Relaxed structures: RbO3Br

In RbO3Br, every O atom was replaced by S or Se. Each began in the structure of RbO3Br, and the atoms and the lattice relaxed within its symmetry.

RbO3Br (R3m), relaxed in LAK (VASP):
{"group": "R3m", "cell": {"a": 6.18, "c": 8.036}, "sites": [["Br", "3a", 0, 0, 0.4743], ["O", "9b", 0.0485, 0.5243, 0.0542], ["Rb", "3a", 0, 0, 0.9991]]}

RbO3Br (R3m), relaxed in LDA (CP2K):
{"group": "R3m", "cell": {"a": 6.006, "c": 7.761}, "sites": [["Br", "3a", 0, 0, 0.4767], ["O", "9b", 0.0386, 0.5193, 0.0514], ["Rb", "3a", 0, 0, 0.0052]]}

RbS3Br (R3m), unstable to distortion according to a learned potential, relaxed in r2SCAN (VASP):
{"group": "R3m", "cell": {"a": 7.521, "c": 10.304}, "sites": [["Br", "3a", 0, 0, 0.368], ["Rb", "3a", 0, 0, 0.0488], ["S", "9b", 0.1859, 0.0929, 0.7397]]}

RbS3Br (R3m), unstable to distortion according to a learned potential, relaxed in PBEsol (VASP):
{"group": "R3m", "cell": {"a": 7.334, "c": 10.097}, "sites": [["Br", "3a", 0, 0, 0.3729], ["Rb", "3a", 0, 0, 0.0475], ["S", "9b", 0.1923, 0.0962, 0.7385]]}

RbS3Br (R3m), unstable to distortion according to a learned potential, relaxed in LAK (VASP):
{"group": "R3m", "cell": {"a": 7.549, "c": 10.247}, "sites": [["Br", "3a", 0, 0, 0.3694], ["Rb", "3a", 0, 0, 0.0502], ["S", "9b", 0.1845, 0.0922, 0.7388]]}

RbS3Br (R3m), unstable to distortion according to a learned potential, relaxed in LDA (CP2K):
{"group": "R3m", "cell": {"a": 7.203, "c": 9.772}, "sites": [["Br", "3a", 0, 0, 0.3775], ["Rb", "3a", 0, 0, 0.0473], ["S", "9b", 0.1962, 0.0981, 0.737]]}

RbSe3Br (R3m), unstable to distortion according to a learned potential, relaxed in PBEsol (VASP):
{"group": "R3m", "cell": {"a": 7.609, "c": 10.222}, "sites": [["Br", "3a", 0, 0, 0.3741], ["Rb", "3a", 0, 0, 0.05], ["Se", "9b", 0.2127, 0.1064, 0.7373]]}

RbSe3Br (R3m), unstable to distortion according to a learned potential, relaxed in LAK (VASP):
{"group": "R3m", "cell": {"a": 7.878, "c": 10.435}, "sites": [["Br", "3a", 0, 0, 0.3684], ["Rb", "3a", 0, 0, 0.0526], ["Se", "9b", 0.204, 0.102, 0.7383]]}

RbSe3Br (R3m), unstable to distortion according to a learned potential, relaxed in LDA (CP2K):
{"group": "R3m", "cell": {"a": 7.523, "c": 9.949}, "sites": [["Br", "3a", 0, 0, 0.3759], ["Rb", "3a", 0, 0, 0.0497], ["Se", "9b", 0.2152, 0.1076, 0.7368]]}
